Tetragonal Bi2IrCoO6 from first principles

This crystal was modelled from Bi2IrFeO6 (P4mm; itself made from Bi2FeCoO6 by substitution) by replacing Fe by Co.

Method
VASP relaxed the cell in PBE, with PBE PAW potentials (O, Co, Ir, Bi_d), a 520 eV cutoff, Gaussian smearing of 0.1 eV. That geometry also served for r2SCAN (VASP). A copy was also relaxed with the machine-learned potential MACE-MPA-0.

Computing times, on virtual CPUs of a shared server
Method | k-points | One run
PBE (VASP) | 8×8×4 | 3 min on 8 CPUs
r2SCAN (VASP) | 8×8×4 | 15 min on 6 CPUs
MACE-MPA-0 | n/a | under 1 s on 1 CPU
One run is the wall time to compute the 10-atom cell from scratch, at fixed geometry with those k-points, plus any analysis of its bands, orbitals and charges, which differs between methods.

A machine-learned potential finds that this structure, once disturbed, distorts and gains at least 81 meV per atom. The density of states is a broadened average over interpolated bands, and can be 20% or more from the value at the Fermi level itself. PBE often misses the gap of magnetic compounds like this one. The spins were started parallel, and another order may lie lower.

Structure
The crystal is tetragonal (P4mm). Its primitive cell in POSCAR format:
Bi2IrCoO6
1.0
3.9061 0 0
0 3.9061 0
0 0 8.6875
O Co Ir Bi
6 1 1 2
Direct
0.5 0.5 0.0978
0.5 0.5 0.5679
0 0.5 0.3708
0 0.5 0.8448
0.5 0 0.3708
0.5 0 0.8448
0.5 0.5 0.7916
0.5 0.5 0.3237
0 0 0.9967
0 0 0.5349

Properties
Property | PBE | MACE-MPA-0 | r2SCAN
Formation energy (eV/atom) | −0.801 | n/a | n/a
Spin moment per atom (μB) | 0.32 | n/a | 0.38
Volume per atom (Å³) | 13.25 | 14.06 | n/a
Density of states at E_F (states/eV per atom) | 0.69 | n/a | 0.54

It has no band gap in PBE, and the states at the Fermi level are mainly Co d and Ir d.

Stability
At 0 K, MACE-MPA-0 finds it unstable, with imaginary vibration at the zone centre (down to 114i cm⁻¹).